Relaxed structures from a DFT study of Y on Ta's site in Ta3N5 (Cmcm)

They can include metastable forms and reference structures, such as a clean host or a free molecule. Learned potentials proposed many of the starting structures, and made any amorphous part.

A periodic cell (N100Ta59Y, charge +1, atomic moments summing to 0.7 μB), relaxed in r2SCAN:
160
Lattice="5.8084 -5.1308 10.2984 5.8084 -5.1308 -10.2984 13.553 5.1308 0" pbc="T T T"
Ta 15.488 -1.359 -9.693
N 13.559 -1.966 -9.543
N 5.81 -4.764 -9.2
Ta 9.698 -3.073 -7.714
Ta 13.541 -3.11 -7.726
N 11.628 -2.392 -7.724
N 15.474 -2.446 -7.744
Y 5.84 -3.262 -7.64
N 13.546 -4.651 -6.385
N 9.679 -4.638 -6.379
N 15.54 0.486 -6.37
N 17.4 -2 -5.955
N 21.351 -1.996 -5.966
Ta 19.372 -1.599 -5.994
N 5.823 -4.841 -5.919
N 9.72 -1.988 -5.852
N 13.568 -1.973 -5.909
Ta 9.702 -6.484 -5.782
Ta 7.777 -1.36 -5.767
Ta 11.632 -1.372 -5.751
Ta 15.491 -1.365 -5.771
N 5.822 -1.948 -5.694
Ta 17.409 -3.763 -4.563
Ta 9.705 -3.761 -4.519
Ta 13.56 -3.774 -4.542
N 19.376 -3.019 -4.454
Ta 15.491 1.366 -4.512
Ta 5.824 -3.607 -4.432
N 11.645 -3.171 -4.379
N 15.506 -3.18 -4.399
N 13.545 1.955 -4.402
N 3.853 -3.149 -4.329
N 7.791 -3.149 -4.329
N 9.702 -5.637 -3.945
N 13.559 -5.621 -3.942
N 7.839 -0.452 -3.898
N 11.64 -0.484 -3.917
N 15.495 -0.505 -3.929
N 19.374 -0.209 -3.096
N 11.62 -7.828 -2.613
Ta 9.703 -7.165 -2.575
Ta 13.564 -7.145 -2.573
N 17.442 -2.772 -2.581
N 21.306 -2.77 -2.584
N 9.726 -2.706 -2.567
N 13.582 -2.711 -2.58
Ta 3.85 -1.975 -2.563
Ta 7.809 -1.973 -2.563
Ta 11.646 -2.029 -2.572
Ta 15.497 -2.047 -2.583
N 11.603 2.42 -2.581
N 15.474 2.412 -2.571
Ta 13.544 3.09 -2.573
N 5.825 -2.534 -2.522
Ta 19.375 -2.157 -2.548
N 19.377 -0.246 -1.741
N 9.66 -5.628 -1.244
N 13.586 -5.62 -1.243
N 17.466 -5.599 -1.233
N 21.262 -5.597 -1.225
N 3.863 -0.466 -1.2
N 7.802 -0.463 -1.202
N 11.626 -0.5 -1.233
N 15.514 -0.508 -1.242
N 9.693 -8.31 -0.777
N 13.56 -8.3 -0.784
N 3.865 -3.161 -0.777
N 11.639 -3.176 -0.761
N 15.502 -3.176 -0.76
N 7.785 -3.147 -0.765
N 13.548 1.917 -0.794
N 9.679 1.982 -0.773
N 19.367 -3.045 -0.683
Ta 15.504 1.349 -0.654
Ta 11.635 -8.93 -0.62
Ta 9.703 -3.79 -0.631
Ta 13.562 -3.797 -0.621
Ta 17.414 -3.765 -0.602
Ta 21.338 -3.749 -0.595
Ta 5.826 -3.574 -0.571
Ta 7.75 1.388 -0.615
Ta 11.599 1.351 -0.645
Ta 13.551 3.698 0.536
Ta 9.735 -6.514 0.646
Ta 13.538 -6.521 0.649
Ta 17.43 -6.504 0.608
Ta 7.794 -1.351 0.624
Ta 11.63 -1.391 0.603
Ta 15.484 -1.388 0.6
Ta 3.855 -1.334 0.619
N 11.633 -7.099 0.671
N 15.513 -7.119 0.723
N 5.822 -1.966 0.726
N 21.317 -1.974 0.743
N 11.608 3.132 0.742
N 15.502 3.137 0.746
N 9.699 -1.97 0.765
N 13.561 -1.971 0.764
N 17.413 -1.969 0.772
Ta 19.376 -1.503 0.826
N 5.828 -4.696 1.068
N 13.546 -4.65 1.219
N 17.412 -4.653 1.229
N 9.729 -4.648 1.217
N 21.358 -4.646 1.236
N 3.85 0.496 1.243
N 7.741 0.491 1.233
N 11.581 0.461 1.204
N 15.51 0.46 1.2
N 3.914 -2.478 2.533
Ta 11.547 1.974 2.523
Ta 15.574 1.967 2.523
N 13.56 2.633 2.523
N 9.611 -7.423 2.608
N 13.673 -7.392 2.603
Ta 5.838 -3.166 2.583
Ta 9.694 -3.13 2.569
Ta 13.537 -3.131 2.571
Ta 17.36 -3.138 2.593
Ta 21.363 -3.102 2.602
N 7.751 -2.457 2.553
N 15.48 -2.458 2.577
N 11.622 -2.437 2.574
N 19.366 -2.421 2.563
N 5.831 -4.672 3.882
N 17.405 -4.654 3.926
N 9.702 -4.646 3.931
N 13.546 -4.642 3.933
N 11.604 0.468 3.907
N 15.521 0.466 3.908
N 5.819 -1.994 4.346
N 9.685 -1.964 4.375
N 13.558 -1.961 4.376
N 17.428 -1.978 4.377
N 21.279 -1.989 4.428
Ta 9.678 -6.491 4.538
Ta 7.76 -1.372 4.521
Ta 11.625 -1.379 4.524
Ta 15.485 -1.376 4.537
Ta 19.359 -1.38 4.58
Ta 15.538 1.375 5.738
Ta 5.829 -3.755 5.753
Ta 9.684 -3.756 5.774
Ta 13.564 -3.758 5.775
Ta 17.421 -3.767 5.776
N 3.885 -3.178 5.888
N 7.75 -3.155 5.892
N 11.623 -3.155 5.908
N 15.492 -3.141 5.908
N 9.607 -5.585 6.398
N 11.659 -0.469 6.365
N 15.471 -0.464 6.369
N 19.355 -0.479 6.354
N 9.69 -2.685 7.719
N 13.559 -2.687 7.721
Ta 11.629 -2.008 7.715
Ta 15.482 -2.003 7.721
N 19.367 -0.516 8.991
N 11.629 -3.153 9.521
Ta 9.686 -3.732 9.686

A periodic cell (N100Ta59Y, charge +3, atomic moments summing to 0.7 μB), relaxed in r2SCAN:
160
Lattice="5.8084 -5.1308 10.2984 5.8084 -5.1308 -10.2984 13.553 5.1308 0" pbc="T T T"
Ta 15.479 -1.348 -9.659
N 13.557 -1.965 -9.541
N 19.371 -0.066 -8.323
Ta 13.552 -3.101 -7.724
Ta 9.7 -3.047 -7.724
N 11.619 -2.381 -7.724
N 15.465 -2.414 -7.724
N 19.373 -0.075 -7.136
N 9.654 -4.618 -6.392
N 13.552 -4.643 -6.387
N 15.52 0.517 -6.375
N 9.706 -1.968 -5.857
N 13.557 -1.965 -5.908
N 17.407 -1.968 -5.944
N 21.323 -1.962 -5.948
Ta 9.695 -6.47 -5.807
Ta 11.634 -1.354 -5.76
Ta 15.479 -1.347 -5.789
N 5.804 -2.064 -5.692
Ta 7.777 -1.37 -5.749
Ta 19.361 -1.699 -5.627
Ta 13.554 -3.756 -4.55
Ta 17.363 -3.813 -4.521
Ta 9.703 -3.744 -4.54
Ta 15.478 1.372 -4.523
N 11.635 -3.158 -4.384
N 15.488 -3.156 -4.405
N 19.367 -3.232 -4.402
N 3.838 -3.181 -4.324
N 7.774 -3.179 -4.342
N 13.544 2.007 -4.34
Ta 5.811 -3.59 -4.228
N 19.353 -0.442 -4.124
N 9.71 -5.606 -3.961
N 13.596 -5.605 -3.95
N 7.828 -0.465 -3.894
N 11.649 -0.473 -3.916
N 15.442 -0.482 -3.934
N 11.623 -7.762 -2.617
Ta 9.595 -7.082 -2.609
Ta 13.652 -7.101 -2.606
N 9.715 -2.681 -2.566
N 13.573 -2.708 -2.579
N 17.433 -2.681 -2.61
N 21.26 -2.64 -2.621
Ta 11.657 -2.021 -2.582
Ta 15.495 -2.012 -2.592
Ta 13.527 3.184 -2.617
N 5.815 -2.629 -2.532
Ta 3.786 -1.95 -2.541
Ta 7.845 -1.971 -2.542
Ta 19.335 -1.947 -2.533
N 11.624 2.451 -2.54
N 15.452 2.491 -2.529
N 9.603 -5.592 -1.255
N 13.635 -5.597 -1.255
N 19.345 -0.437 -1.267
N 17.457 -5.604 -1.233
N 21.251 -5.613 -1.216
N 3.901 -0.475 -1.189
N 7.791 -0.475 -1.2
N 11.614 -0.5 -1.233
N 15.525 -0.492 -1.242
Ta 11.619 -8.723 -0.92
N 9.646 -8.312 -0.825
N 13.581 -8.311 -0.807
N 3.89 -3.16 -0.759
N 7.76 -3.154 -0.759
N 11.634 -3.164 -0.763
N 15.504 -3.148 -0.766
N 19.353 -3.123 -0.81
N 13.558 1.897 -0.748
N 9.678 1.975 -0.745
Ta 9.695 -3.761 -0.614
Ta 13.568 -3.765 -0.629
Ta 17.425 -3.76 -0.627
Ta 21.286 -3.76 -0.626
Ta 5.834 -3.722 -0.562
Ta 11.553 1.318 -0.63
Ta 15.568 1.321 -0.623
Ta 7.744 1.375 -0.6
N 11.613 -7.196 0.544
Ta 13.553 3.429 0.477
Ta 9.65 -6.505 0.597
Ta 13.585 -6.502 0.601
Ta 17.443 -6.485 0.61
Ta 7.771 -1.362 0.641
Ta 11.627 -1.402 0.623
Ta 15.501 -1.401 0.619
Ta 19.353 -1.368 0.605
N 15.514 -7.099 0.707
N 21.272 -1.972 0.702
Ta 3.887 -1.339 0.657
N 5.826 -1.965 0.763
N 9.694 -1.988 0.768
N 13.568 -1.973 0.766
N 17.437 -1.98 0.753
N 11.598 3.163 0.793
N 15.515 3.169 0.797
N 9.733 -4.664 1.215
N 13.524 -4.656 1.213
N 5.82 -4.646 1.221
N 17.443 -4.635 1.218
N 21.327 -4.614 1.225
N 3.847 0.513 1.243
N 7.741 0.488 1.236
N 11.551 0.458 1.207
N 15.567 0.462 1.205
Y 11.617 -8.09 2.575
N 9.554 -7.338 2.575
N 13.673 -7.333 2.575
Ta 5.824 -3.11 2.574
Ta 9.696 -3.136 2.574
Ta 13.556 -3.134 2.574
Ta 17.434 -3.111 2.574
Ta 21.281 -3.054 2.574
N 3.91 -2.423 2.574
N 7.764 -2.441 2.574
N 11.631 -2.441 2.574
N 15.504 -2.439 2.574
N 19.364 -2.364 2.574
Ta 11.59 1.959 2.574
Ta 15.517 1.964 2.574
N 13.556 2.433 2.573
N 9.731 -4.663 3.933
N 13.524 -4.656 3.936
N 5.821 -4.646 3.927
N 17.442 -4.635 3.931
N 11.553 0.458 3.941
N 15.566 0.462 3.943
N 5.826 -1.965 4.384
N 9.694 -1.988 4.38
N 13.568 -1.973 4.382
N 17.437 -1.98 4.395
N 21.271 -1.972 4.446
Ta 7.771 -1.362 4.508
Ta 11.626 -1.402 4.526
Ta 15.5 -1.401 4.53
Ta 19.352 -1.368 4.543
Ta 9.649 -6.505 4.552
Ta 5.834 -3.721 5.71
Ta 9.695 -3.76 5.763
Ta 13.569 -3.764 5.778
Ta 17.426 -3.76 5.775
Ta 15.568 1.321 5.771
N 3.89 -3.159 5.907
N 7.759 -3.153 5.907
N 11.634 -3.163 5.912
N 15.504 -3.147 5.915
N 9.603 -5.591 6.403
N 11.614 -0.499 6.381
N 15.524 -0.491 6.39
N 19.344 -0.437 6.415
N 9.714 -2.68 7.715
N 13.572 -2.708 7.728
Ta 11.656 -2.02 7.73
Ta 15.495 -2.011 7.741
N 19.352 -0.445 9.271
N 11.634 -3.158 9.532
Ta 9.702 -3.743 9.688

A periodic cell (N50Ta29Y, charge +4), relaxed in HSE06:
80
Lattice="0 -10.2616 0 0 0 10.2984 -9.6807 -5.1308 0" pbc="T T T"
Ta -2.006 -6.406 0.539
Ta -0.057 -1.442 0.541
Ta -3.863 -11.594 0.586
Ta -5.819 -6.485 0.57
N -5.791 -12.211 0.734
Ta -7.697 -11.69 0.733
N -1.98 -2.004 0.696
N -7.759 -6.936 0.914
N -3.834 -7.047 0.956
N -0.049 -9.856 1.093
N -7.755 -9.775 1.188
N -3.893 -9.761 1.184
N -5.939 -4.621 1.243
N -2.079 -4.591 1.197
N -0.13 -6.825 1.378
N -0.696 -6.886 2.542
N -7.561 -12.702 2.574
Ta -7.877 -8.331 2.57
Ta -4.152 -8.302 2.57
N -5.913 -7.752 2.572
Y -8.082 -4.811 2.586
Ta -1.983 -3.111 2.574
Ta -5.661 -3.029 2.574
N -0.081 -2.459 2.573
N -3.822 -2.26 2.574
N -0.161 -6.793 3.712
N -5.934 -4.616 3.905
N -7.741 -9.765 3.967
N -3.873 -9.754 3.966
N -2.072 -4.59 3.954
N -0.066 -9.853 4.063
N -3.839 -7.042 4.194
N -7.761 -6.912 4.216
N -5.795 -12.2 4.41
Ta -7.703 -11.689 4.397
N -1.982 -2.005 4.452
Ta -3.865 -11.588 4.563
Ta -5.823 -6.484 4.58
Ta -2.022 -6.398 4.62
Ta -0.059 -1.442 4.608
N -7.876 -13.337 5.76
Ta -7.743 -8.971 5.807
Ta -0.058 -9.046 5.808
Ta -3.866 -8.895 5.781
N -1.91 -8.219 5.849
Ta -5.888 -3.714 5.78
Ta -2.005 -3.689 5.785
N -9.675 -8.325 5.912
N -5.804 -8.236 5.868
N -3.954 -3.128 5.942
N -7.818 -10.768 6.36
N -3.884 -10.706 6.399
N -5.819 -5.586 6.358
N -1.973 -5.591 6.376
N -0.038 -0.557 6.446
N -5.939 -12.998 7.722
Ta -3.926 -12.28 7.724
Ta -7.849 -12.246 7.725
N -7.709 -7.853 7.727
N -0.032 -7.862 7.727
N -3.86 -7.83 7.723
Ta -9.66 -7.24 7.726
Ta -5.798 -7.137 7.723
Ta -1.918 -7.149 7.728
N -1.989 -2.698 7.723
N -3.877 -10.708 9.046
N -0.048 -0.554 9.001
N -7.792 -10.765 9.087
N -5.815 -5.59 9.088
N -1.95 -5.595 9.078
N -9.676 -8.326 9.536
N -3.952 -3.135 9.503
Ta -7.738 -8.962 9.65
N -5.803 -8.238 9.58
N -1.915 -8.226 9.601
N -7.87 -13.342 9.677
Ta -0.059 -9.045 9.65
Ta -3.865 -8.896 9.664
Ta -5.887 -3.719 9.664
Ta -2.004 -3.694 9.667

A periodic cell (N50Ta29Y, charge +3, net moment 1 μB), relaxed in HSE06:
80
Lattice="0 -10.2616 0 0 0 10.2984 -9.6807 -5.1308 0" pbc="T T T"
N -0.004 -7.197 0.549
Ta -9.677 -6.837 0.487
Ta -7.683 -11.647 0.612
Ta -3.858 -11.607 0.631
Ta -5.815 -6.478 0.626
Ta -1.992 -6.514 0.616
N -5.776 -12.239 0.713
N -3.903 -7.118 0.711
N -7.736 -7.099 0.797
N -1.942 -1.973 0.79
N -7.722 -9.79 1.188
N -3.853 -9.755 1.225
N -1.963 -4.657 1.187
N -5.829 -4.624 1.222
N -9.677 -5.165 1.984
N -7.619 -12.469 2.573
Ta -7.732 -8.301 2.571
Ta -3.906 -8.2 2.574
Y -0.004 -8.057 2.574
N -5.799 -7.533 2.573
N -2.068 -7.319 2.573
Ta -1.961 -3.171 2.571
Ta -5.786 -3.07 2.574
N -0.002 -2.658 2.571
N -3.882 -2.406 2.572
N -9.674 -5.174 3.143
N -3.844 -9.755 3.922
N -5.831 -4.623 3.927
N -7.713 -9.79 3.959
N -1.961 -4.657 3.96
N -7.737 -7.101 4.348
N -5.777 -12.239 4.432
N -3.905 -7.118 4.434
N -1.943 -1.974 4.354
Ta -7.686 -11.647 4.54
Ta -3.858 -11.606 4.519
Ta -5.818 -6.477 4.524
Ta -1.993 -6.512 4.533
N -0.004 -7.197 4.6
Ta -9.678 -6.832 4.654
Ta -7.687 -8.922 5.783
Ta -3.908 -8.882 5.75
Ta -5.774 -3.752 5.752
Ta -2 -3.786 5.785
N -9.677 -8.294 5.928
N -5.83 -8.271 5.931
N -3.849 -3.142 5.927
N -7.705 -13.426 5.965
Ta -0.004 -8.683 6.02
N -1.971 -8.297 5.967
N -9.678 -5.545 6.187
N -7.665 -10.729 6.388
N -3.869 -10.728 6.353
N -5.806 -5.597 6.356
N -2.033 -5.597 6.387
N -5.726 -12.901 7.723
Ta -7.547 -12.224 7.726
Ta -3.801 -12.202 7.724
N -3.946 -7.782 7.724
N -7.803 -7.741 7.724
N 0 -7.71 7.724
Ta -5.859 -7.078 7.723
Ta -2.118 -7.087 7.723
Ta -9.667 -6.968 7.725
N -1.87 -2.612 7.723
N -7.649 -10.729 9.056
N -3.858 -10.728 9.092
N -5.805 -5.597 9.089
N -2.031 -5.598 9.057
N -9.678 -5.543 9.254
Ta -0.006 -8.681 9.427
N -7.706 -13.427 9.483
N -9.678 -8.3 9.515
N -5.831 -8.271 9.517
N -1.972 -8.297 9.482
N -3.851 -3.143 9.519
Ta -7.687 -8.922 9.661
Ta -3.91 -8.881 9.693
Ta -5.775 -3.755 9.693
Ta -2.002 -3.788 9.659

A periodic cell (N50Ta29Y, charge +2), relaxed in HSE06:
80
Lattice="0 -10.2616 0 0 0 10.2984 -9.6807 -5.1308 0" pbc="T T T"
N -9.679 -12.235 0.633
Ta -7.699 -11.641 0.635
Ta -3.877 -11.613 0.58
Ta -5.788 -6.481 0.579
Ta -1.966 -6.507 0.639
N -5.787 -12.249 0.71
N -3.883 -7.122 0.704
N -0.003 -9.975 0.765
N -7.701 -7.133 0.772
Ta -9.671 -6.729 0.767
N -1.968 -2.001 0.775
N -7.683 -9.793 1.209
N -3.855 -9.774 1.193
N -1.986 -4.661 1.21
N -5.827 -4.642 1.191
N -7.664 -12.591 2.555
Y -0.003 -8.515 2.56
Ta -7.594 -8.287 2.553
Ta -3.853 -8.25 2.555
N -9.674 -7.61 2.554
N -5.762 -7.563 2.553
N -2.018 -7.449 2.554
Ta -2.085 -3.152 2.553
Ta -5.832 -3.121 2.555
N -3.912 -2.443 2.554
N -7.68 -9.793 3.9
N -3.851 -9.774 3.915
N -1.976 -4.659 3.902
N -5.822 -4.644 3.921
N -7.702 -7.137 4.334
Ta -9.673 -6.732 4.345
N -1.97 -2 4.333
N -9.672 -15.11 4.356
N -5.788 -12.248 4.397
N -3.884 -7.122 4.402
N -9.679 -12.236 4.48
Ta -7.701 -11.639 4.479
Ta -3.879 -11.613 4.532
Ta -5.791 -6.483 4.532
Ta -1.965 -6.505 4.473
Ta -7.689 -8.902 5.727
Ta -3.875 -8.883 5.747
Ta -1.983 -3.769 5.727
Ta -0.002 -8.618 5.752
N -9.672 -8.199 5.83
Ta -5.804 -3.753 5.756
N -7.705 -13.396 5.934
N -5.807 -8.286 5.906
N -1.967 -8.269 5.94
N -3.863 -3.156 5.902
N -7.707 -10.72 6.338
N -3.851 -10.745 6.35
N -1.976 -5.586 6.337
N -5.824 -5.613 6.351
N -9.674 -5.369 7.096
N -5.769 -12.931 7.706
N -9.675 -12.793 7.706
Ta -3.864 -12.276 7.705
Ta -7.683 -12.213 7.707
N -7.744 -7.901 7.704
N -3.899 -7.801 7.705
Ta -9.668 -7.37 7.705
Ta -5.79 -7.149 7.704
Ta -1.976 -7.078 7.706
N -1.925 -2.749 7.704
N -9.658 -5.371 8.326
N -7.7 -10.72 9.071
N -3.848 -10.744 9.057
N -5.817 -5.614 9.054
N -1.971 -5.587 9.07
N -7.706 -13.399 9.477
N -5.808 -8.285 9.505
N -1.966 -8.271 9.469
N -3.864 -3.159 9.508
N -9.674 -8.199 9.581
Ta -7.689 -8.9 9.678
Ta -3.876 -8.881 9.658
Ta -0.003 -8.619 9.662
Ta -5.804 -3.756 9.65
Ta -1.987 -3.77 9.681

A periodic cell (N50Ta29Y, charge +1, net moment 1 μB), relaxed in HSE06:
80
Lattice="0 -10.2616 0 0 0 10.2984 -9.6807 -5.1308 0" pbc="T T T"
N -9.678 -12.253 0.61
Ta -7.724 -11.647 0.622
Ta -3.879 -11.613 0.581
Ta -5.786 -6.485 0.582
Ta -1.938 -6.515 0.625
N -5.79 -12.246 0.711
N -3.88 -7.12 0.706
N -9.674 -15.108 0.804
N -7.701 -7.134 0.777
Ta -9.671 -6.724 0.765
N -1.969 -1.998 0.778
N -7.707 -9.794 1.205
N -3.849 -9.772 1.197
N -1.964 -4.662 1.203
N -5.832 -4.644 1.192
N -7.662 -12.581 2.554
Y -0.001 -8.488 2.553
Ta -7.601 -8.298 2.555
Ta -3.848 -8.24 2.557
N -9.674 -7.612 2.556
N -5.764 -7.57 2.555
N -2.019 -7.44 2.555
Ta -2.078 -3.163 2.552
Ta -5.836 -3.111 2.553
N -3.908 -2.449 2.553
N -7.702 -9.794 3.909
N -3.845 -9.774 3.916
N -1.956 -4.659 3.909
N -5.827 -4.642 3.917
N -9.673 -15.104 4.308
N -7.702 -7.135 4.332
Ta -9.673 -6.721 4.349
N -1.969 -1.998 4.33
N -5.79 -12.248 4.396
N -3.883 -7.118 4.403
N -9.679 -12.255 4.498
Ta -7.726 -11.649 4.491
Ta -3.879 -11.615 4.532
Ta -5.789 -6.481 4.533
Ta -1.941 -6.512 4.486
Ta -7.698 -8.895 5.738
Ta -3.869 -8.876 5.747
Ta -1.977 -3.763 5.737
Ta -0.001 -8.713 5.791
N -9.674 -8.178 5.834
Ta -5.809 -3.751 5.752
N -7.709 -13.39 5.929
N -5.806 -8.286 5.905
N -1.961 -8.261 5.934
N -3.865 -3.157 5.9
N -7.715 -10.716 6.344
N -3.854 -10.742 6.347
N -1.968 -5.583 6.345
N -5.821 -5.613 6.352
N -9.673 -5.366 7.04
N -5.772 -12.935 7.704
N -9.675 -12.8 7.706
Ta -3.855 -12.274 7.705
Ta -7.693 -12.216 7.706
N -7.743 -7.901 7.706
N -3.897 -7.803 7.707
Ta -9.669 -7.289 7.705
Ta -5.799 -7.146 7.706
Ta -1.965 -7.082 7.707
N -1.928 -2.756 7.705
N -9.669 -5.368 8.371
N -7.707 -10.716 9.063
N -3.851 -10.744 9.058
N -5.814 -5.612 9.059
N -1.963 -5.582 9.063
N -7.711 -13.391 9.481
N -5.807 -8.288 9.508
N -1.962 -8.264 9.475
N -3.865 -3.158 9.511
Ta -0.003 -8.714 9.622
N -9.674 -8.177 9.576
Ta -7.699 -8.894 9.668
Ta -3.871 -8.879 9.66
Ta -1.979 -3.761 9.67
Ta -5.81 -3.748 9.653

A periodic cell (N50Ta29Y), relaxed in HSE06:
80
Lattice="0 -10.2616 0 0 0 10.2984 -9.6807 -5.1308 0" pbc="T T T"
Ta -7.752 -11.655 0.613
Ta -3.884 -11.616 0.584
N 0.001 -7.111 0.607
Ta -5.785 -6.487 0.584
Ta -1.916 -6.523 0.616
N -5.793 -12.247 0.712
N -3.883 -7.118 0.708
N -9.673 -15.101 0.838
N -7.707 -7.128 0.778
Ta -9.676 -6.717 0.763
N -1.969 -1.989 0.776
N -7.718 -9.789 1.203
N -3.854 -9.773 1.2
N -1.953 -4.657 1.2
N -5.833 -4.644 1.197
N -7.658 -12.568 2.556
Y -0.006 -8.453 2.551
Ta -7.621 -8.303 2.555
Ta -3.857 -8.234 2.557
N -9.679 -7.615 2.56
N -5.775 -7.57 2.555
N -2.031 -7.427 2.556
Ta -2.067 -3.171 2.552
Ta -5.836 -3.104 2.554
N -3.905 -2.449 2.553
N -7.715 -9.789 3.914
N -3.848 -9.775 3.914
N -1.95 -4.654 3.912
N -5.828 -4.644 3.916
N -9.67 -15.095 4.265
N -7.708 -7.128 4.332
N -1.968 -1.991 4.334
N -5.793 -12.248 4.395
N -3.884 -7.117 4.402
Ta -9.677 -6.712 4.36
Ta -7.753 -11.658 4.499
Ta -3.885 -11.619 4.53
N -0.001 -7.111 4.5
Ta -5.788 -6.486 4.532
Ta -1.919 -6.519 4.493
Ta -7.698 -8.897 5.742
Ta -3.86 -8.873 5.749
Ta -1.972 -3.763 5.745
Ta 0 -8.819 5.831
N -9.671 -8.178 5.844
Ta -5.814 -3.746 5.754
N -7.712 -13.383 5.922
N -5.803 -8.287 5.904
N -1.952 -8.256 5.928
N -3.863 -3.156 5.9
N -3.858 -10.741 6.349
N -7.716 -10.712 6.353
N -5.814 -5.611 6.352
N -1.963 -5.579 6.352
N -9.666 -5.377 6.963
N -5.77 -12.943 7.706
N -9.67 -12.787 7.704
Ta -3.849 -12.276 7.705
Ta -7.707 -12.226 7.705
N -7.736 -7.889 7.708
N -3.888 -7.808 7.706
Ta -9.661 -7.232 7.704
Ta -5.796 -7.148 7.706
Ta -1.941 -7.09 7.706
N -1.924 -2.756 7.705
N -9.671 -5.374 8.427
N -7.712 -10.711 9.057
N -3.853 -10.742 9.057
N -5.809 -5.612 9.058
N -1.958 -5.577 9.059
N -7.715 -13.386 9.488
N -5.803 -8.288 9.51
N -1.953 -8.258 9.482
N -3.865 -3.156 9.512
Ta -0.002 -8.821 9.573
N -9.672 -8.17 9.568
Ta -7.699 -8.894 9.665
Ta -3.862 -8.876 9.658
Ta -1.976 -3.759 9.664
Ta -5.817 -3.746 9.652

A periodic cell (N50Ta29Y, charge -2), relaxed in HSE06:
80
Lattice="0 -10.2616 0 0 0 10.2984 -9.6807 -5.1308 0" pbc="T T T"
Ta -7.751 -11.638 0.624
Ta -3.861 -11.624 0.608
N 0 -7.03 0.616
Ta -9.678 -6.535 0.566
Ta -5.812 -6.494 0.61
Ta -1.925 -6.511 0.628
N -5.778 -12.249 0.72
N -3.904 -7.12 0.712
N -7.741 -7.123 0.753
N -1.938 -1.986 0.756
N -9.676 -14.991 1.075
N -7.732 -9.777 1.217
N -3.862 -9.77 1.22
N -5.822 -4.639 1.22
N -1.957 -4.646 1.214
Ta -5.797 -13.333 2.571
N -7.613 -12.516 2.574
Ta -7.764 -8.252 2.571
Y -0.007 -8.265 2.572
Ta -3.897 -8.206 2.572
N -5.817 -7.527 2.572
N -2.079 -7.38 2.569
Ta -1.935 -3.121 2.57
N -0.001 -2.484 2.572
N -3.864 -2.402 2.571
N -7.724 -9.778 3.932
N -3.858 -9.77 3.925
N -5.819 -4.639 3.926
N -1.956 -4.646 3.932
N -9.668 -14.991 4.07
N -5.778 -12.249 4.423
N -7.742 -7.122 4.388
N -3.905 -7.12 4.429
N -1.939 -1.988 4.387
Ta -7.753 -11.641 4.522
Ta -3.863 -11.624 4.54
N -0.002 -7.033 4.527
Ta -5.816 -6.492 4.538
Ta -1.928 -6.507 4.522
Ta -9.679 -6.534 4.583
Ta -7.731 -8.909 5.766
Ta -3.873 -8.88 5.761
Ta 0 -8.93 5.783
Ta -5.806 -3.751 5.761
Ta -1.947 -3.776 5.767
N -7.732 -13.428 5.928
N -9.677 -8.334 5.92
N -5.809 -8.286 5.926
N -1.94 -8.301 5.93
N -3.865 -3.153 5.922
N -7.695 -10.737 6.38
N -3.869 -10.739 6.367
N -5.81 -5.608 6.368
N -1.986 -5.606 6.378
N -0.005 -0.524 6.428
N -5.793 -12.957 7.722
N -9.675 -12.914 7.723
Ta -7.728 -12.272 7.723
Ta -3.856 -12.277 7.723
N -7.732 -7.838 7.724
N -3.879 -7.826 7.723
Ta -9.668 -7.188 7.724
Ta -5.8 -7.147 7.724
Ta -1.922 -7.142 7.724
N -1.942 -2.709 7.721
N -9.678 -5.655 9.018
N -7.686 -10.738 9.064
N -3.865 -10.74 9.074
N -5.806 -5.609 9.075
N -1.984 -5.607 9.061
N -7.733 -13.431 9.518
N -9.679 -8.337 9.526
N -5.811 -8.287 9.521
N -1.941 -8.299 9.516
N -3.865 -3.153 9.523
Ta -7.736 -8.906 9.676
Ta -3.878 -8.88 9.678
Ta -0.001 -8.929 9.656
Ta -5.808 -3.75 9.681
Ta -1.949 -3.778 9.674

A periodic cell (N50Ta29Y, charge +4), relaxed in DD-RSH-CAM:
80
Lattice="0 -10.2616 0 0 0 10.2984 -9.6807 -5.1308 0" pbc="T T T"
Ta -2.006 -6.405 0.54
Ta -0.056 -1.444 0.541
Ta -3.863 -11.594 0.587
Ta -5.82 -6.485 0.57
N -5.79 -12.211 0.734
Ta -7.695 -11.692 0.736
N -1.98 -2.005 0.695
N -7.759 -6.936 0.916
N -3.835 -7.047 0.958
N -0.046 -9.857 1.092
N -7.754 -9.776 1.187
N -3.895 -9.761 1.182
N -5.938 -4.621 1.242
N -2.083 -4.591 1.197
N -0.132 -6.822 1.385
N -0.696 -6.883 2.544
N -7.559 -12.704 2.574
Ta -7.876 -8.333 2.57
Ta -4.154 -8.303 2.569
N -5.914 -7.755 2.571
Y -8.085 -4.808 2.586
Ta -1.984 -3.116 2.574
Ta -5.659 -3.034 2.574
N -0.081 -2.462 2.572
N -3.821 -2.262 2.574
N -0.162 -6.79 3.708
N -5.934 -4.617 3.906
N -7.741 -9.767 3.968
N -3.875 -9.755 3.967
N -2.076 -4.589 3.955
N -0.063 -9.854 4.064
N -3.839 -7.043 4.191
N -7.761 -6.914 4.214
N -5.794 -12.201 4.409
Ta -7.7 -11.69 4.395
N -1.982 -2.006 4.452
Ta -3.864 -11.587 4.562
Ta -5.823 -6.484 4.579
Ta -2.022 -6.398 4.617
Ta -0.058 -1.445 4.607
N -7.876 -13.334 5.759
Ta -7.742 -8.973 5.808
Ta -0.059 -9.046 5.808
Ta -3.866 -8.895 5.782
N -1.91 -8.219 5.85
Ta -5.888 -3.713 5.782
Ta -2.006 -3.689 5.786
N -9.675 -8.324 5.914
N -5.804 -8.234 5.87
N -3.955 -3.128 5.944
N -7.815 -10.767 6.361
N -3.884 -10.706 6.399
N -5.82 -5.585 6.357
N -1.972 -5.591 6.374
N -0.04 -0.557 6.446
N -5.941 -12.999 7.722
Ta -3.925 -12.279 7.725
Ta -7.849 -12.243 7.725
N -0.031 -7.858 7.727
N -7.709 -7.85 7.727
N -3.859 -7.828 7.723
Ta -9.658 -7.238 7.726
Ta -5.797 -7.136 7.723
Ta -1.916 -7.147 7.728
N -1.99 -2.697 7.723
N -3.876 -10.707 9.046
N -0.051 -0.554 9.001
N -7.79 -10.764 9.086
N -5.816 -5.59 9.088
N -1.95 -5.595 9.079
N -9.676 -8.325 9.534
N -3.953 -3.135 9.501
Ta -7.738 -8.964 9.648
Ta -0.06 -9.046 9.65
N -5.803 -8.237 9.579
N -1.915 -8.225 9.6
N -7.871 -13.34 9.678
Ta -3.865 -8.896 9.662
Ta -5.888 -3.718 9.663
Ta -2.006 -3.693 9.665
